Relaxed structures: TaMo3S4Te4

One point defect at a time was put into TaMo3S4Te4: Te vacancy (site 2 of 4); Mo-on-Te antisite (site 2 of 4). The perfect cell has 24 atoms. Its lattice was held, and the atoms relaxed.

TaMo3S4Te4 (Pm), relaxed in r2SCAN+rVV10:
{"group": "Pm", "cell": {"a": 5.849, "b": 3.367, "c": 13.655, "beta": 90.24}, "sites": [["Mo", "1a", 0.1631, 0, 0.2681], ["Mo", "1a", 0.8386, 0, 0.742], ["Mo", "1b", 0.6631, 0.5, 0.2693], ["S", "1a", 0.1691, 0, 0.6357], ["S", "1a", 0.8325, 0, 0.3752], ["S", "1b", 0.3295, 0.5, 0.3755], ["S", "1b", 0.673, 0.5, 0.8469], ["Ta", "1b", 0.3367, 0.5, 0.7404], ["Te", "1a", 0.1637, 0, 0.8867], ["Te", "1a", 0.8267, 0, 0.1303], ["Te", "1b", 0.3305, 0.5, 0.1306], ["Te", "1b", 0.6736, 0.5, 0.5993]]}

TaMo3S4Te4 (Pm), relaxed in rVV10:
{"group": "Pm", "cell": {"a": 5.929, "b": 3.416, "c": 13.69, "beta": 90.27}, "sites": [["Mo", "1a", 0.1643, 0, 0.2687], ["Mo", "1a", 0.8368, 0, 0.7421], ["Mo", "1b", 0.6643, 0.5, 0.27], ["S", "1a", 0.1676, 0, 0.6345], ["S", "1a", 0.8338, 0, 0.3766], ["S", "1b", 0.3306, 0.5, 0.3771], ["S", "1b", 0.6715, 0.5, 0.8481], ["Ta", "1b", 0.3362, 0.5, 0.74], ["Te", "1a", 0.163, 0, 0.8885], ["Te", "1a", 0.8275, 0, 0.1285], ["Te", "1b", 0.3317, 0.5, 0.1291], ["Te", "1b", 0.6727, 0.5, 0.5969]]}

A neutral Te vacancy (site 2 of 4) in TaMo3S4Te4 (Pm), 24-atom cell, relaxed in r2SCAN+rVV10:
23
Lattice="0 -6.7346 0 5.8495 -3.3673 0.0121 0.0296 3.3673 13.6545" pbc="T T T"
Te 3.906 -8.43 1.733
Te 0.988 -6.735 1.721
Te 3.906 -5.04 1.733
Te 1.002 -3.367 1.725
Mo 4.885 -6.735 3.603
Mo 1.961 -5.052 3.62
Mo 4.887 -3.367 3.626
Mo 1.961 -1.682 3.62
S 3.914 -5.056 5.079
S 0.972 -3.367 5.065
S 3.914 -1.678 5.079
S 0.98 0 5.076
Te 1.933 -5.044 8.176
Te 1.933 -1.69 8.176
S 4.901 -3.367 8.638
S 4.903 -6.735 9.147
Ta 3.833 -4.93 10.143
Ta 3.833 -1.805 10.143
Mo 1.017 0 10.14
Mo 1.119 -3.367 10.162
S 1.96 -1.671 11.657
S 1.96 1.671 11.657
Te 4.959 -3.367 12.139

A neutral Te vacancy (site 2 of 4) in TaMo3S4Te4 (Pm), 24-atom cell, relaxed in rVV10:
23
Lattice="0 -6.8329 0 5.9294 -3.4164 0.0137 0.0336 3.4164 13.6901" pbc="T T T"
Te 3.955 -8.554 1.711
Te 0.998 -6.833 1.696
Te 3.955 -5.112 1.711
Te 1.013 -3.416 1.705
Mo 4.946 -6.833 3.619
Mo 1.983 -5.127 3.635
Mo 4.949 -3.416 3.643
Mo 1.983 -1.706 3.635
S 3.963 -5.13 5.111
S 0.979 -3.416 5.096
S 3.963 -1.703 5.111
S 0.988 0 5.107
Te 1.966 -5.121 8.169
Te 1.966 -1.712 8.169
S 4.975 -3.416 8.653
S 4.978 -6.833 9.171
Ta 3.895 -5.003 10.173
Mo 1.143 -3.416 10.195
Ta 3.895 -1.83 10.173
Mo 1.04 0 10.171
S 1.997 -1.696 11.707
S 1.997 1.696 11.707
Te 5.034 -3.416 12.2

A neutral Mo-on-Te antisite (site 2 of 4) in TaMo3S4Te4 (Pm), 24-atom cell, relaxed in r2SCAN+rVV10:
24
Lattice="0 -6.7346 0 5.8495 -3.3673 0.0121 0.0296 3.3673 13.6545" pbc="T T T"
Te 3.87 -8.432 1.735
Te 0.941 -6.735 1.714
Te 3.87 -5.037 1.735
Te 0.968 -3.367 1.724
Mo 4.852 -6.735 3.605
Mo 1.921 -5.053 3.615
Mo 4.848 -3.367 3.629
Mo 1.921 -1.682 3.615
S 3.873 -5.057 5.081
S 0.94 -3.367 5.072
S 3.873 -1.678 5.081
S 0.941 0 5.075
Te 1.947 -5.06 8.273
Te 1.947 -1.674 8.273
S 4.947 -6.735 8.603
S 4.945 -3.367 8.767
Ta 3.974 -5.141 10.211
Ta 3.974 -1.594 10.211
Mo 1.027 0 10.204
Mo 0.898 -3.367 10.261
S 2.005 -1.651 11.67
S 2.005 1.651 11.67
Mo 5.087 0 11.977
Te 4.974 -3.367 12.197

A neutral Mo-on-Te antisite (site 2 of 4) in TaMo3S4Te4 (Pm), 24-atom cell, relaxed in rVV10:
24
Lattice="0 -6.8329 0 5.9294 -3.4164 0.0137 0.0336 3.4164 13.6901" pbc="T T T"
Te 3.916 -8.555 1.733
Te 0.949 -6.833 1.709
Te 3.916 -5.111 1.733
Te 0.976 -3.416 1.723
Mo 4.911 -6.833 3.639
Mo 1.94 -5.126 3.65
Mo 4.908 -3.416 3.662
Mo 1.94 -1.706 3.65
S 3.921 -5.13 5.132
S 0.946 -3.416 5.122
S 3.921 -1.702 5.132
S 0.946 0 5.125
Te 1.984 -5.134 8.246
Te 1.984 -1.699 8.246
S 5.028 -6.833 8.595
S 5.022 -3.416 8.76
Ta 4.042 -5.215 10.221
Ta 4.042 -1.618 10.221
Mo 1.052 0 10.212
Mo 0.92 -3.416 10.281
S 2.046 -1.672 11.698
S 2.046 1.672 11.698
Mo 5.149 0 12.015
Te 5.051 -3.416 12.242
